Relaxed structures: Ni3SO6

Biaxial strain was applied to Ni3SO6 in the (0001) plane. Positive strain is tensile. Indices refer to the conventional cell of the ordered crystal (R3). The atoms and the rest of the lattice relaxed, so that the only stress is the imposed one.

Ni3SO6 (R3), -0.75% biaxial strain in the (0001) plane, spin-polarized, not the ground state, relaxed in PBE:
{"group": "R3", "cell": {"a": 4.914, "c": 13.506}, "sites": [["Ni", "3a", 0, 0, 0.4926], ["Ni", "3a", 0, 0, 0.7706], ["Ni", "3a", 0, 0, 0.9846], ["O", "9b", 0.0038, 0.2831, 0.3802], ["O", "9b", 0.0582, 0.6911, 0.8964], ["S", "3a", 0, 0, 0.2907]]}

Ni3SO6 (R3), +0.75% biaxial strain in the (0001) plane, spin-polarized, not the ground state, relaxed in PBE:
{"group": "R3", "cell": {"a": 4.988, "c": 13.392}, "sites": [["Ni", "3a", 0, 0, 0.0149], ["Ni", "3a", 0, 0, 0.2327], ["Ni", "3a", 0, 0, 0.5064], ["O", "9b", 0.0247, 0.7276, 0.7703], ["O", "9b", 0.0551, 0.3847, 0.2856], ["S", "3a", 0, 0, 0.71]]}

Ni3SO6 (R3), +1.5% biaxial strain in the (0001) plane, spin-polarized, not the ground state, relaxed in PBE:
{"group": "R3", "cell": {"a": 5.025, "c": 13.347}, "sites": [["Ni", "3a", 0, 0, 0.0147], ["Ni", "3a", 0, 0, 0.2346], ["Ni", "3a", 0, 0, 0.506], ["O", "9b", 0.0247, 0.729, 0.7702], ["O", "9b", 0.0555, 0.385, 0.2851], ["S", "3a", 0, 0, 0.7104]]}

Ni3SO6 (R3), +1.5% biaxial strain in the (0001) plane, other dimensions held, spin-polarized, not the ground state, relaxed in PBE:
{"group": "R3", "cell": {"a": 5.025, "c": 13.448}, "sites": [["Ni", "3a", 0, 0, 0.0145], ["Ni", "3a", 0, 0, 0.2363], ["Ni", "3a", 0, 0, 0.5069], ["O", "9b", 0.024, 0.7288, 0.7695], ["O", "9b", 0.0543, 0.3847, 0.2849], ["S", "3a", 0, 0, 0.7109]]}
